Relaxed structures: MnNiAl2

In MnNiAl2, every Ni atom was replaced by Co, Cu or Ag. Each began in the structure of MnNiAl2, and the atoms and the lattice relaxed within its symmetry.

MnCoAl2 (P4/mmm), spin-polarized, relaxed in PBE (VASP):
{"group": "P4/mmm", "cell": {"a": 2.812, "c": 6.25}, "sites": [["Al", "2g", 0, 0, 0.2676], ["Co", "1d", 0.5, 0.5, 0.5], ["Mn", "1c", 0.5, 0.5, 0]]}

MnCuAl2 (P4/mmm), spin-polarized, relaxed in PBE (VASP):
{"group": "P4/mmm", "cell": {"a": 2.814, "c": 6.675}, "sites": [["Al", "2g", 0, 0, 0.2477], ["Cu", "1d", 0.5, 0.5, 0.5], ["Mn", "1c", 0.5, 0.5, 0]]}

MnAgAl2 (P4/mmm), held on the lattice of MnNiAl2, spin-polarized, relaxed in PBE (VASP):
{"group": "P4/mmm", "cell": {"a": 2.801, "c": 6.419}, "sites": [["Ag", "1d", 0.5, 0.5, 0.5], ["Al", "2g", 0, 0, 0.217], ["Mn", "1c", 0.5, 0.5, 0]]}
